Crystal record: Ag5Au3 (Amm2)

Ag5Au3 was modelled from Ag5Cu3 (Amm2) by replacing Cu by Au.

How was it computed?
We optimised the atoms and lattice with plane-wave r2SCAN in VASP, keeping the symmetry. For comparison we relaxed it with PBEsol (Quantum ESPRESSO) and the machine-learned potential PET-OMat-S.

Computing times, on virtual CPUs of a shared Intel Xeon server
Method | k-points | One run
r2SCAN (VASP) | 12×7×7 | not given
r2SCAN (GPAW) | 12×7×7 | 8 min on 8 CPUs
PBEsol (Quantum ESPRESSO) | 12×7×7 | not given
PET-OMat-S | n/a | under 1 s on 1 CPU
One run is the wall time to compute the 8-atom cell from scratch, at fixed geometry with those k-points, plus any analysis of its bands, orbitals and charges, which differs between methods.

The density of states is a broadened average over interpolated bands, and can be 20% or more from the value at the Fermi level itself.

Where are the atoms?
The crystal is orthorhombic (Amm2). Its primitive cell in extended XYZ format, in Å:
8
Lattice="0 2.9279 0 2.9152 0 -8.148 -2.9152 0 -8.148" pbc="T T T"
Au 0 0 -0.168
Au -1.46 1.464 -6.249
Au 1.46 1.464 -6.249
Ag 0 0 -12.344
Ag 0 0 -8.296
Ag 0 0 -4.232
Ag -1.459 1.464 -10.334
Ag 1.459 1.464 -10.334

What is known of its stability?
At 0 K, PET-OMat-S finds no imaginary vibration in a supercell of 32 atoms.

What does the calculation predict?
Method | Formation energy (eV/atom) | Volume per atom (Å³) | Bulk modulus (GPa) | Density of states at E_F (states/eV per atom)
r2SCAN | −0.044 | 17.39 | n/a | 0.28
PBEsol | −0.034 | 16.75 | n/a | 0.30
PET-OMat-S | −0.046 | 17.84 | 104 | n/a

It has no band gap in r2SCAN.